Orthorhombic VRe2Sn from first principles

This crystal was derived from VMn2Sn (Ama2; itself made from Mn3Sn by substitution) by replacing Mn by Re.

The geometry is from PBE (VASP, 500 eV cutoff) under symmetry constraints. Single-point runs followed with r2SCAN (VASP). Values from the machine-learned potential MACE-MPA-0 follow a separate relaxation.

Computing times, on virtual CPUs of a shared server
Method | k-points | One run
PBE (VASP) | 8×7×7 | 3.7 min on 2 CPUs
r2SCAN (VASP) | 8×7×7 | 4.3 min on 4 CPUs
MACE-MPA-0 | n/a | under 1 s on 1 CPU
One run is the wall time to compute the 8-atom cell from scratch, at fixed geometry with those k-points, plus any analysis of its bands, orbitals and charges, which differs between methods.

The density of states is a broadened average over interpolated bands, and can be 20% or more from the value at the Fermi level itself.

data_VRe2Sn
_symmetry_space_group_name_H-M 'Ama2'
_symmetry_Int_Tables_number 40
_cell_length_a 4.553
_cell_length_b 9.959
_cell_length_c 5.682
_cell_angle_alpha 90
_cell_angle_beta 90
_cell_angle_gamma 90
loop_
_atom_site_label
_atom_site_fract_x
_atom_site_fract_y
_atom_site_fract_z
V1 0.25 0.0753 0.7859
Re1 0.25 0.339 0.4932
Re2 0.25 0.0921 0.2233
Sn1 0.75 0.1558 0.4976

Property | Method and value
Formation energy (eV/atom) | PBE gives 0.250, MACE-MPA-0 gives 0.246
Volume per atom (Å³) | PBE gives 16.10, MACE-MPA-0 gives 16.05
Density of states at E_F (states/eV per atom) | PBE gives 0.85, r2SCAN gives 0.77

It has no band gap in PBE, and the states at the Fermi level are mainly Re d and V d.

At 0 K, MACE-MPA-0 finds a vibration that is very soft or unstable. In PBE it is unstable against its elements.